Crystal record: Sr12Ag2MgIn (Cmmm)

This crystal was built from Sr6AgIn (I4/mmm) by replacing 50% of the In by Mg in an ordered pattern.

The geometry is from r2SCAN (VASP, 450 eV cutoff) under symmetry constraints. Single-point runs followed with optPBE-vdW (VASP). Values from PBEsol (VASP) and the machine-learned potential MACE-MPA-0 follow a separate relaxation.

Computing times, on virtual CPUs of a shared Intel Xeon server
Method | k-points | One run
r2SCAN (VASP) | 4×4×4 | not given
r2SCAN (GPAW) | 4×4×4 | 25 min on 8 CPUs
PBEsol (VASP) | 4×4×4 | not given
optPBE-vdW (VASP) | 4×4×4 | not given
MACE-MPA-0 | n/a | under 1 s on 1 CPU
One run is the wall time to compute the 16-atom cell from scratch, at fixed geometry with those k-points, plus any analysis of its bands, orbitals and charges, which differs between methods.

optPBE-vdW is a nonlocal van der Waals functional whose exchange was fitted to molecular dimers. The density of states is a broadened average over interpolated bands, and can be 20% or more from the value at the Fermi level itself.

{"space_group": "Cmmm (No. 65)", "abc_angstrom": [8.164, 21.06, 8.189], "angles": [90, 90, 90], "sites": [["Sr", "4i", 0, 0.2534, 0], ["Sr", "4j", 0, 0.2489, 0.5], ["Sr", "16r", 0.246, 0.0917, 0.2538], ["Ag", "2a", 0, 0, 0], ["Ag", "2c", 0, 0.5, 0.5], ["Mg", "2b", 0, 0.5, 0], ["In", "2d", 0, 0, 0.5]]}

At 0 K, MACE-MPA-0 finds a vibration that is very soft or unstable.

Property | Method and value
Formation energy (eV/atom) | r2SCAN gives −0.124, PBEsol gives −0.107, MACE-MPA-0 gives −0.120
Volume per atom (Å³) | r2SCAN gives 44.00, PBEsol gives 41.32, MACE-MPA-0 gives 44.03
Density of states within 0.4 eV of E_F (states/eV per atom) | r2SCAN gives 0.96, PBEsol gives 1.01, optPBE-vdW gives 1.04

It has no band gap in r2SCAN.